Relaxed structures: Pb2SnSe3

Films of Pb2SnSe3 with (11-20) faces were cut to different thicknesses. Each has the bulk's composition, and bare surfaces. Indices refer to the conventional cell of the ordered crystal (P-3m1). On the cubic axes of the simpler crystal in which Sn and Pb aren't told apart, (11-20) is of the type {110}. The in-plane lattice was held at the bulk's, and all atoms relaxed.

The (11-20) surface of Pb2SnSe3 (P-3m1), 4.3 Å film, relaxed in r2SCAN (VASP):
12
Lattice="10.6172 0 0 0 7.5041 0 0 0 15.1394" pbc="T T F"
Pb 8.813 1.281 6.514
Sn 5.309 3.752 6.539
Pb 1.804 6.223 6.514
Se 3.62 1.218 6.83
Se 0 3.752 6.842
Se 6.997 6.286 6.83
Se 0 0 8.297
Se 6.997 2.534 8.31
Se 3.62 4.97 8.31
Sn 5.309 0 8.6
Pb 1.804 2.471 8.625
Pb 8.813 5.033 8.625

The (11-20) surface of Pb2SnSe3 (P-3m1), 6.4 Å film, relaxed in r2SCAN (VASP):
18
Lattice="10.6172 0 0 0 7.5041 0 0 0 17.2788" pbc="T T F"
Se 0 3.752 6.509
Pb 8.922 1.423 6.604
Sn 5.309 3.752 6.597
Pb 1.695 6.081 6.604
Se 3.761 1.215 6.675
Se 6.856 6.289 6.675
Se 0 0 8.639
Sn 5.309 0 8.639
Pb 1.912 2.412 8.639
Se 7.003 2.513 8.639
Se 3.614 4.991 8.639
Pb 8.705 5.093 8.639
Se 3.761 1.215 10.604
Se 6.856 6.289 10.604
Pb 8.922 1.423 10.674
Sn 5.309 3.752 10.682
Pb 1.695 6.081 10.674
Se 0 3.752 10.77

The (11-20) surface of Pb2SnSe3 (P-3m1), 8.6 Å film, relaxed in r2SCAN (VASP):
24
Lattice="10.6172 0 0 0 7.5041 0 0 0 19.4182" pbc="T T F"
Pb 8.845 1.258 6.397
Sn 5.309 3.752 6.448
Pb 1.772 6.246 6.397
Se 3.621 1.235 6.593
Se 0 3.752 6.592
Se 6.997 6.269 6.593
Se 7.034 2.5 8.21
Se 3.583 5.004 8.21
Se 0 0 8.266
Sn 5.309 0 8.368
Pb 1.805 2.502 8.441
Pb 8.812 5.002 8.441
Pb 8.812 1.25 10.978
Pb 1.805 6.254 10.978
Sn 5.309 3.752 11.05
Se 3.583 1.252 11.208
Se 0 3.752 11.152
Se 7.034 6.252 11.208
Se 0 0 12.826
Se 6.997 2.517 12.825
Se 3.621 4.987 12.825
Sn 5.309 0 12.97
Pb 1.772 2.494 13.021
Pb 8.845 5.01 13.021

The (11-20) surface of Pb2SnSe3 (P-3m1), 8.6 Å film, relaxed in PBEsol (GPAW):
24
Lattice="10.4739 0 0 0 7.3984 0 0 0 19.4182" pbc="T T F"
Pb 8.705 1.239 6.542
Pb 1.769 6.16 6.542
Se 3.575 1.222 6.625
Se 0 3.699 6.578
Sn 5.237 3.699 6.614
Se 6.899 6.176 6.625
Se 0 0 8.403
Sn 5.237 0 8.438
Se 6.935 2.46 8.406
Se 3.539 4.938 8.406
Pb 1.765 2.473 8.46
Pb 8.709 4.925 8.46
Se 3.539 1.239 11.012
Pb 8.709 1.226 10.958
Se 0 3.699 11.016
Sn 5.237 3.699 10.98
Pb 1.765 6.172 10.958
Se 6.935 6.16 11.012
Se 0 0 12.84
Sn 5.237 0 12.804
Se 6.899 2.477 12.794
Se 3.575 4.921 12.794
Pb 1.769 2.46 12.876
Pb 8.705 4.938 12.876
